Relaxed structures: Sc3InN4

Biaxial strain was applied to Sc3InN4 in the (0001) plane. Positive strain is tensile. Indices refer to the conventional cell of the ordered crystal (R-3m). On the cubic axes of the simpler crystal in which Sc and In aren't told apart, (0001) is of the type {111}. The atoms and the rest of the lattice relaxed, so that the only stress is the imposed one.

Sc3InN4 (R-3m), -1% biaxial strain in the (0001) plane, relaxed in PBEsol (VASP):
{"group": "R-3m", "cell": {"a": 3.175, "c": 31.256}, "sites": [["In", "3a", 0, 0, 0], ["N", "6c", 0, 0, 0.1254], ["N", "6c", 0, 0, 0.3775], ["Sc", "3b", 0, 0, 0.5], ["Sc", "6c", 0, 0, 0.2494]]}

Sc3InN4 (R-3m), -2% biaxial strain in the (0001) plane, relaxed in PBEsol (VASP):
{"group": "R-3m", "cell": {"a": 3.143, "c": 31.418}, "sites": [["In", "3a", 0, 0, 0], ["N", "6c", 0, 0, 0.1254], ["N", "6c", 0, 0, 0.3775], ["Sc", "3b", 0, 0, 0.5], ["Sc", "6c", 0, 0, 0.2493]]}

Sc3InN4 (R-3m), -3% biaxial strain in the (0001) plane, relaxed in PBEsol (VASP):
{"group": "R-3m", "cell": {"a": 3.111, "c": 31.582}, "sites": [["In", "3a", 0, 0, 0], ["N", "6c", 0, 0, 0.1254], ["N", "6c", 0, 0, 0.3775], ["Sc", "3b", 0, 0, 0.5], ["Sc", "6c", 0, 0, 0.2493]]}

Sc3InN4 (R-3m), -3% biaxial strain in the (0001) plane, other dimensions held, relaxed in PBEsol (VASP):
{"group": "R-3m", "cell": {"a": 3.111, "c": 31.096}, "sites": [["In", "3a", 0, 0, 0], ["N", "6c", 0, 0, 0.1254], ["N", "6c", 0, 0, 0.3775], ["Sc", "3b", 0, 0, 0.5], ["Sc", "6c", 0, 0, 0.2493]]}
